Computed properties of ScIrCu (Cmcm)

This crystal was built from ZrIrCu (Cmcm) by replacing Zr by Sc.

Method
The DFT code relaxed the cell in r2SCAN, with the DFT code's soft PAW datasets, plane waves to 500 eV, Gaussian smearing of 0.1 eV. A copy was also relaxed with the hybrid HSE06, PBEsol and the hybrid HSEsol+SOC.

Computing times, on virtual CPUs of a shared AMD EPYC server
Method | k-points | One run
r2SCAN | 9×9×7 | 52 s on 1 CPU
PBEsol | 9×9×7 | 39 s on 1 CPU
r2SCAN+D3(BJ)-ATM | 9×9×7 | 30 s on 1 CPU
HSE06 | 7×7×6 | 45 s on 4 CPUs
HSEsol+SOC | 7×7×6 | 1.9 min on 12 CPUs
One run is the wall time to compute the 6-atom cell from scratch, at fixed geometry with those k-points, plus any analysis of its bands, orbitals and charges, which differs between methods.

HSE06 tends to make a metal's bands too wide and its moments too large, so a GGA is often nearer to measurement. HSEsol+SOC tends to make a metal's bands too wide and its moments too large, so a GGA is often nearer to measurement. HSEsol is HSE06's screened hybrid on PBEsol in place of PBE. The density of states is a broadened average over interpolated bands, and can be 20% or more from the value at the Fermi level itself.

Structure
The crystal is orthorhombic (Cmcm). Its primitive cell in fractional coordinates:
a, b, c = 5.026, 5.026, 5.012 Å; α, β, γ = 90°, 90°, 130.85°
Cu 0 0 0
Cu 0 0 0.5
Sc 0.7141 0.2859 0.25
Sc 0.2859 0.7141 0.75
Ir 0.412 0.588 0.25
Ir 0.588 0.412 0.75

Stability
At 0 K, r2SCAN finds no imaginary vibration at the zone centre.

Properties
Property | r2SCAN | HSE06 | PBEsol | HSEsol+SOC
Formation energy (eV/atom) | −0.596 | −0.602 | −0.514 | n/a
Volume per atom (Å³) | 15.96 | 16.05 | 15.66 | 15.64
Bulk modulus (GPa) | n/a | 151 | 160 | n/a
Density of states at E_F (states/eV per atom) | 0.48 | 0.38 | 0.52 | 0.43
Shear modulus (GPa) | n/a | 51 | 55 | n/a
Debye temperature from elasticity (K) | n/a | 294 | 305 | n/a
Highest phonon at Γ (cm⁻¹) | 257 | 257 | 264 | n/a

It has no band gap in r2SCAN. It has none in HSE06 or HSEsol+SOC either.